Crystal record: Sc2CuSn (P4/mmm)

Sc2CuSn was built from Sc2RuSn (P4/mmm) by replacing Ru by Cu.

Method
Structure relaxed by PBEsol in our DFT code. Relaxed separately: the machine-learned potential SevenNet-0.

Computing times, on virtual CPUs of a shared AMD EPYC server
Method | k-points | One run
PBEsol (our DFT code) | 12×12×5 | 28 s on 1 CPU
r2SCAN (our DFT code) | 12×12×5 | 47 s on 1 CPU
HSE06 (our DFT code) | 10×10×4 | 1.9 min on 2 CPUs
SevenNet-0 | n/a | under 1 s on 1 CPU
One run is the wall time to compute the 4-atom cell from scratch, at fixed geometry with those k-points, plus any analysis of its bands, orbitals and charges, which differs between methods.

The plasma energy is the unscreened one, from the bands' slopes on the Fermi surface, which was sampled on a fine grid of its own, and not on the k-mesh. It is not the plasmon's energy, which is shifted by transitions between bands. Among metals that have been measured, Drude fits to optical data mostly come within 10% of such values for simple and noble metals. They are up to about 40% lower for transition metals and their compounds, and lower still for strongly correlated ones. The mean over directions is a root mean square, and can be far from the value in any one direction: here the values in the basal plane and along c differ by a factor of up to 1.7. The product ρλ of resistivity and mean free path follows from the Fermi surface alone, which was sampled on a fine grid of its own, and not on the k-mesh. It assumes one mean free path λ for all electrons, and gives neither ρ nor λ by itself. The smaller it is, the less resistivity a thin film's or wire's surfaces add. As a guide to real films it is rough: among metals that have been measured, fits to resistivity against thickness match it for some, and are larger for most, at times tenfold. The mean over directions is a harmonic one, and can be far from the value in any one direction: here the values in the basal plane and along c differ by a factor of up to 2.4.

Structure
data_Sc2CuSn
_symmetry_space_group_name_H-M 'P4/mmm'
_symmetry_Int_Tables_number 123
_cell_length_a 3.323
_cell_length_b 3.323
_cell_length_c 6.941
_cell_angle_alpha 90
_cell_angle_beta 90
_cell_angle_gamma 90
loop_
_atom_site_label
_atom_site_fract_x
_atom_site_fract_y
_atom_site_fract_z
Sc1 0 0 0.2221
Cu1 0.5 0.5 0
Sn1 0.5 0.5 0.5

Properties
Formation energy (eV/atom): PBEsol gives −0.450, SevenNet-0 gives −0.468
Volume per atom (Å³): PBEsol gives 19.16, SevenNet-0 gives 20.23
Drude plasma energy (mean over directions), in eV: PBEsol gives 3.28
Resistivity times mean free path, ρλ (mean over directions), in 10⁻¹⁶ Ω m²: PBEsol gives 16.1

It has no band gap in PBEsol, and the states at the Fermi level are mainly Sc d. It has none in HSE06 either.

Stability
At 0 K, PBEsol finds an imaginary vibration in a supercell of 128 atoms, which may only come from too few k-points, though PBEsol in the program GPAW finds no imaginary vibration at the zone centre.